Relaxed structures: CsRbCa2Bi2

In CsRbCa2Bi2, every Bi atom was replaced by P, As or Sb. Each began in the structure of CsRbCa2Bi2, and the atoms and the lattice relaxed within its symmetry.

CsRbCa2P2 (P4mm), relaxed in HSE06 (VASP):
{"group": "P4mm", "cell": {"a": 5.076, "c": 7.939}, "sites": [["Ca", "2c", 0, 0.5, 0.6447], ["Cs", "1a", 0, 0, 0.0209], ["P", "1a", 0, 0, 0.4685], ["P", "1b", 0.5, 0.5, 0.8221], ["Rb", "1b", 0.5, 0.5, 0.2725]]}

CsRbCa2P2 (P4mm), relaxed in PBEsol (GPAW):
{"group": "P4mm", "cell": {"a": 5.022, "c": 7.816}, "sites": [["Ca", "2c", 0, 0.5, 0.6449], ["Cs", "1a", 0, 0, 0.0205], ["P", "1a", 0, 0, 0.4671], ["P", "1b", 0.5, 0.5, 0.8242], ["Rb", "1b", 0.5, 0.5, 0.2718]]}

CsRbCa2As2 (P4mm), relaxed in HSE06 (VASP):
{"group": "P4mm", "cell": {"a": 5.178, "c": 8.144}, "sites": [["As", "1a", 0, 0, 0.4646], ["As", "1b", 0.5, 0.5, 0.8261], ["Ca", "2c", 0, 0.5, 0.6447], ["Cs", "1a", 0, 0, 0.0186], ["Rb", "1b", 0.5, 0.5, 0.2749]]}

CsRbCa2As2 (P4mm), relaxed in PBEsol (GPAW):
{"group": "P4mm", "cell": {"a": 5.123, "c": 8.017}, "sites": [["As", "1a", 0, 0, 0.4631], ["As", "1b", 0.5, 0.5, 0.8282], ["Ca", "2c", 0, 0.5, 0.6449], ["Cs", "1a", 0, 0, 0.018], ["Rb", "1b", 0.5, 0.5, 0.2745]]}

CsRbCa2Sb2 (P4mm), relaxed in HSE06 (VASP):
{"group": "P4mm", "cell": {"a": 5.429, "c": 8.689}, "sites": [["Ca", "2c", 0, 0.5, 0.6447], ["Cs", "1a", 0, 0, 0.0109], ["Rb", "1b", 0.5, 0.5, 0.2828], ["Sb", "1a", 0, 0, 0.4546], ["Sb", "1b", 0.5, 0.5, 0.8358]]}

CsRbCa2Sb2 (P4mm), relaxed in PBEsol (GPAW):
{"group": "P4mm", "cell": {"a": 5.354, "c": 8.528}, "sites": [["Ca", "2c", 0, 0.5, 0.6449], ["Cs", "1a", 0, 0, 0.0102], ["Rb", "1b", 0.5, 0.5, 0.2825], ["Sb", "1a", 0, 0, 0.4528], ["Sb", "1b", 0.5, 0.5, 0.8382]]}

CsRbCa2Sb2 (P4mm), held on the lattice of CsRbCa2Bi2, relaxed in HSE06 (VASP):
{"group": "P4mm", "cell": {"a": 5.501, "c": 8.862}, "sites": [["Ca", "2c", 0, 0.5, 0.6444], ["Cs", "1a", 0, 0, 0.0089], ["Rb", "1b", 0.5, 0.5, 0.2868], ["Sb", "1a", 0, 0, 0.4586], ["Sb", "1b", 0.5, 0.5, 0.8305]]}

CsRbCa2Sb2 (P4mm), held on the lattice of CsRbCa2Bi2, relaxed in PBEsol (GPAW):
{"group": "P4mm", "cell": {"a": 5.433, "c": 8.707}, "sites": [["Ca", "2c", 0, 0.5, 0.6446], ["Cs", "1a", 0, 0, 0.009], ["Rb", "1b", 0.5, 0.5, 0.2854], ["Sb", "1a", 0, 0, 0.4573], ["Sb", "1b", 0.5, 0.5, 0.8327]]}
